Relaxed structures: Ag3CuNi2Sn2

One point defect at a time was put into Ag3CuNi2Sn2: Cu vacancy; Ni-on-Cu antisite; Ag vacancy (next to 4 Ag, 4 Ni and 4 Sn). The perfect cell has 32 atoms. Its lattice was held, and the atoms relaxed.

A neutral Cu vacancy in Ag3CuNi2Sn2 (Amm2), 32-atom cell, relaxed in PBEsol:
{"group": "Cmm2", "cell": {"a": 8.859, "b": 11.644, "c": 9.654}, "sites": [["Ag", "4c", 0.25, 0.25, 0.6581], ["Ag", "4d", 0.2391, 0.5, 0.155], ["Ag", "8f", 0.2337, 0.3823, 0.9124], ["Ag", "8f", 0.2472, 0.1308, 0.4145], ["Cu", "2a", 0, 0, 0.8438], ["Cu", "4e", 0, 0.2493, 0.3484], ["Ni", "4e", 0, 0.1118, 0.589], ["Ni", "4e", 0, 0.1204, 0.0821], ["Ni", "4e", 0, 0.3481, 0.1031], ["Ni", "4e", 0, 0.379, 0.58], ["Sn", "2a", 0, 0, 0.3276], ["Sn", "2b", 0, 0.5, 0.338], ["Sn", "4c", 0.25, 0.25, 0.1584], ["Sn", "4d", 0.2423, 0.5, 0.6606], ["Sn", "4e", 0, 0.2385, 0.8357]]}

A neutral Ni-on-Cu antisite in Ag3CuNi2Sn2 (Amm2), 32-atom cell, relaxed in PBEsol:
{"group": "Cmm2", "cell": {"a": 8.859, "b": 11.644, "c": 9.654}, "sites": [["Ag", "4c", 0.25, 0.25, 0.6525], ["Ag", "4d", 0.1939, 0, 0.1581], ["Ag", "8f", 0.2453, 0.3694, 0.4105], ["Ag", "8f", 0.2476, 0.1188, 0.9166], ["Cu", "2a", 0, 0, 0.8682], ["Cu", "4e", 0, 0.2489, 0.3354], ["Ni", "2b", 0, 0.5, 0.8294], ["Ni", "4e", 0, 0.1114, 0.6261], ["Ni", "4e", 0, 0.1678, 0.0713], ["Ni", "4e", 0, 0.3862, 0.5771], ["Ni", "4e", 0, 0.3897, 0.0784], ["Sn", "2a", 0, 0, 0.3855], ["Sn", "2b", 0, 0.5, 0.3123], ["Sn", "4c", 0.25, 0.25, 0.159], ["Sn", "4d", 0.2405, 0.5, 0.6626], ["Sn", "4e", 0, 0.2647, 0.8278]]}

A neutral Ag vacancy (next to 4 Ag, 4 Ni and 4 Sn) in Ag3CuNi2Sn2 (Amm2), 32-atom cell, relaxed in PBEsol:
{"group": "Cmm2", "cell": {"a": 8.859, "b": 11.644, "c": 9.654}, "sites": [["Ag", "2b", 0, 0.5, 0.1536], ["Ag", "4e", 0, 0.1146, 0.93], ["Ag", "4e", 0, 0.129, 0.4168], ["Ag", "4e", 0, 0.2505, 0.6555], ["Ag", "4e", 0, 0.3733, 0.411], ["Ag", "4e", 0, 0.38, 0.913], ["Cu", "4c", 0.25, 0.25, 0.3448], ["Cu", "4d", 0.2489, 0, 0.846], ["Ni", "8f", 0.2451, 0.3621, 0.0881], ["Ni", "8f", 0.2498, 0.1145, 0.5907], ["Sn", "2a", 0, 0, 0.6668], ["Sn", "2b", 0, 0.5, 0.6569], ["Sn", "4c", 0.25, 0.25, 0.8327], ["Sn", "4d", 0.237, 0, 0.3121], ["Sn", "4e", 0, 0.2429, 0.1632]]}
